Relaxed structures: CaScZnGa

The outermost plane of Ca on both faces of a (110) film of CaScZnGa was replaced by Mg, Ba or La. The film has 12 atoms in its cell. They relaxed, at the in-plane lattice that an earlier step gave it.

A (110) film of CaScZnGa, about 7 Å thick, relaxed in PBEsol:
12
Lattice="6.8915 0 0 0 4.873 0 0 0 17.8734" pbc="T T F"
Ca 3.416 2.437 6.144
Ga 1.54 0 6.471
Zn 5.327 0 6.588
Sc 0.042 2.437 6.767
Ca 0.018 0 8.937
Sc 3.427 0 8.937
Zn 1.952 2.437 8.937
Ga 4.965 2.437 8.937
Sc 0.042 2.437 11.107
Zn 5.327 0 11.285
Ga 1.54 0 11.403
Ca 3.416 2.437 11.729

A (110) film of CaScZnGa, about 7 Å thick, relaxed in r2SCAN:
12
Lattice="6.8915 0 0 0 4.873 0 0 0 17.8734" pbc="T T F"
Ca 3.414 2.437 6.084
Ga 1.509 0 6.419
Zn 5.365 0 6.524
Sc 0.047 2.437 6.745
Ca 0.007 0 8.937
Sc 3.424 0 8.937
Zn 1.964 2.437 8.937
Ga 4.947 2.437 8.937
Sc 0.047 2.437 11.128
Zn 5.365 0 11.349
Ga 1.509 0 11.455
Ca 3.414 2.437 11.79

A (110) film of CaScZnGa, about 7 Å thick, with Mg for the outermost Ca, relaxed in PBEsol:
12
Lattice="6.8915 0 0 0 4.873 0 0 0 18.5856" pbc="T T F"
Ga 1.766 0 6.867
Mg 3.404 2.437 6.884
Zn 5.106 0 6.959
Sc 0.07 2.437 7.104
Ca 0.003 0 9.293
Sc 3.429 0 9.293
Zn 1.9 2.437 9.293
Ga 4.987 2.437 9.293
Sc 0.07 2.437 11.481
Zn 5.106 0 11.627
Ga 1.766 0 11.719
Mg 3.404 2.437 11.701

A (110) film of CaScZnGa, about 7 Å thick, with Mg for the outermost Ca, relaxed in r2SCAN:
12
Lattice="6.8915 0 0 0 4.873 0 0 0 18.5856" pbc="T T F"
Ga 1.799 0 6.832
Zn 5.068 0 6.911
Mg 3.409 2.437 6.865
Sc 0.076 2.437 7.067
Sc 3.425 0 9.293
Ca 6.889 0 9.293
Zn 1.909 2.437 9.293
Ga 4.977 2.437 9.293
Sc 0.076 2.437 11.518
Zn 5.068 0 11.674
Mg 3.409 2.437 11.72
Ga 1.799 0 11.753

A (110) film of CaScZnGa, about 7 Å thick, with Ba for the outermost Ca, relaxed in PBEsol:
12
Lattice="6.8915 0 0 0 4.873 0 0 0 18.5856" pbc="T T F"
Ba 3.444 2.437 5.948
Ga 1.451 0 6.795
Zn 5.352 0 7.015
Sc 0.032 2.437 7.209
Ca 0.053 0 9.293
Sc 3.454 0 9.293
Zn 2.034 2.437 9.293
Ga 4.913 2.437 9.293
Sc 0.032 2.437 11.376
Zn 5.352 0 11.57
Ga 1.451 0 11.791
Ba 3.444 2.437 12.637

A (110) film of CaScZnGa, about 7 Å thick, with Ba for the outermost Ca, relaxed in r2SCAN:
12
Lattice="6.8915 0 0 0 4.873 0 0 0 18.5856" pbc="T T F"
Ba 3.41 2.437 5.841
Ga 1.302 0 6.627
Zn 5.411 0 6.986
Sc 0.025 2.437 7.205
Ca 0.145 0 9.293
Sc 3.539 0 9.293
Zn 2.1 2.437 9.293
Ga 4.932 2.437 9.293
Sc 0.025 2.437 11.381
Zn 5.411 0 11.6
Ga 1.302 0 11.959
Ba 3.41 2.437 12.744

A (110) film of CaScZnGa, about 7 Å thick, with La for the outermost Ca, relaxed in PBEsol:
12
Lattice="6.8915 0 0 0 4.873 0 0 0 18.5856" pbc="T T F"
La 3.432 2.437 6.565
Ga 1.624 0 6.851
Zn 5.269 0 6.955
Sc 0.001 2.437 7.059
Ca 0.006 0 9.293
Sc 3.446 0 9.293
Zn 1.842 2.437 9.293
Ga 5.066 2.437 9.293
Sc 0.001 2.437 11.526
Zn 5.269 0 11.63
Ga 1.624 0 11.734
La 3.432 2.437 12.02

A (110) film of CaScZnGa, about 7 Å thick, with La for the outermost Ca, relaxed in r2SCAN:
12
Lattice="6.8915 0 0 0 4.873 0 0 0 18.5856" pbc="T T F"
La 3.428 2.437 6.4
Ga 1.589 0 6.793
Zn 5.301 0 6.902
Sc 0.014 2.437 7.083
Sc 3.437 0 9.293
Ca 6.89 0 9.293
Zn 1.931 2.437 9.293
Ga 4.981 2.437 9.293
Sc 0.014 2.437 11.502
Zn 5.301 0 11.683
Ga 1.589 0 11.793
La 3.428 2.437 12.186
